Relaxed structures: NiCu

In NiCu, every Cu atom was replaced by Pd or Ag. Each began in the structure of NiCu, and the atoms and the lattice relaxed within its symmetry.

NiPd (I41/amd), held on the lattice of NiCu, spin-polarized, relaxed in PBEsol:
{"group": "I4_1/amd", "origin": 2, "cell": {"a": 3.518, "c": 6.965}, "sites": [["Ni", "4b", 0, 0.25, 0.375], ["Pd", "4a", 0, 0.25, 0.875]]}
